Relaxed structures: Mg2C3

In Mg2C3, every Mg atom was replaced by Be, Ca, Sr or Ba. Each began in the structure of Mg2C3, and the atoms and the lattice relaxed within its symmetry.

Mg2C3 (Pnnm), relaxed in revTPSS (VASP):
{"group": "Pnnm", "cell": {"a": 5.284, "b": 6.418, "c": 3.72}, "sites": [["C", "2a", 0, 0, 0], ["C", "4g", 0.2075, 0.8823, 0], ["Mg", "4g", 0.1082, 0.7086, 0.5]]}

Mg2C3 (Pnnm), relaxed in PBEsol+D3 (SIESTA):
{"group": "Pnnm", "cell": {"a": 5.312, "b": 6.363, "c": 3.696}, "sites": [["C", "2a", 0, 0, 0], ["C", "4g", 0.2116, 0.8817, 0], ["Mg", "4g", 0.1096, 0.7092, 0.5]]}

Be2C3 (Pnnm), relaxed in HSE06 (VASP):
{"group": "Pnnm", "cell": {"a": 4.752, "b": 5.442, "c": 3.137}, "sites": [["Be", "4g", 0.1015, 0.693, 0.5], ["C", "2a", 0, 0, 0], ["C", "4g", 0.2255, 0.8635, 0]]}

Be2C3 (Pnnm), relaxed in PBEsol (Quantum ESPRESSO):
{"group": "Pnnm", "cell": {"a": 4.751, "b": 5.429, "c": 3.124}, "sites": [["Be", "4g", 0.1038, 0.6922, 0.5], ["C", "2a", 0, 0, 0], ["C", "4g", 0.2274, 0.8624, 0]]}

Ca2C3 (Pnnm), relaxed in HSE06 (VASP):
{"group": "Pnnm", "cell": {"a": 5.533, "b": 7.034, "c": 4.425}, "sites": [["C", "2a", 0, 0, 0], ["C", "4g", 0.1938, 0.889, 0], ["Ca", "4g", 0.1199, 0.7247, 0.5]]}

Ca2C3 (Pnnm), relaxed in PBEsol (Quantum ESPRESSO):
{"group": "Pnnm", "cell": {"a": 5.552, "b": 6.853, "c": 4.362}, "sites": [["C", "2a", 0, 0, 0], ["C", "4g", 0.2003, 0.8921, 0], ["Ca", "4g", 0.1168, 0.729, 0.5]]}

Ca2C3 (Pnnm), relaxed in r2SCAN (VASP):
{"group": "Pnnm", "cell": {"a": 5.585, "b": 6.952, "c": 4.414}, "sites": [["C", "2a", 0, 0, 0], ["C", "4g", 0.1969, 0.8919, 0], ["Ca", "4g", 0.1166, 0.728, 0.5]]}

Sr2C3 (Pnnm), relaxed in HSE06 (VASP):
{"group": "Pnnm", "cell": {"a": 5.802, "b": 7.305, "c": 4.778}, "sites": [["C", "2a", 0, 0, 0], ["C", "4g", 0.1882, 0.896, 0], ["Sr", "4g", 0.116, 0.7334, 0.5]]}

Sr2C3 (Pnnm), relaxed in PBEsol (Quantum ESPRESSO):
{"group": "Pnnm", "cell": {"a": 5.827, "b": 7.124, "c": 4.7}, "sites": [["C", "2a", 0, 0, 0], ["C", "4g", 0.1942, 0.8996, 0], ["Sr", "4g", 0.1119, 0.7377, 0.5]]}

Ba2C3 (Pnnm), relaxed in HSE06 (VASP):
{"group": "Pnnm", "cell": {"a": 6.776, "b": 7.516, "c": 4.558}, "sites": [["Ba", "4g", 0.0404, 0.7555, 0.5], ["C", "2a", 0, 0, 0], ["C", "4g", 0.19, 0.9576, 0]]}

Ba2C3 (Pnnm), relaxed in PBEsol (Quantum ESPRESSO):
{"group": "Pnnm", "cell": {"a": 6.725, "b": 7.441, "c": 4.531}, "sites": [["Ba", "4g", 0.0459, 0.7545, 0.5], ["C", "2a", 0, 0, 0], ["C", "4g", 0.1917, 0.9539, 0]]}

Ba2C3 (Pnnm), relaxed in revTPSS (VASP):
{"group": "Pnnm", "cell": {"a": 6.808, "b": 7.512, "c": 4.547}, "sites": [["Ba", "4g", 0.0402, 0.7561, 0.5], ["C", "2a", 0, 0, 0], ["C", "4g", 0.1906, 0.9578, 0]]}

Ba2C3 (Pnnm), relaxed in PBEsol+D3 (SIESTA):
{"group": "Pnnm", "cell": {"a": 6.755, "b": 7.445, "c": 4.462}, "sites": [["Ba", "4g", 0.0465, 0.754, 0.5], ["C", "2a", 0, 0, 0], ["C", "4g", 0.1953, 0.9549, 0]]}
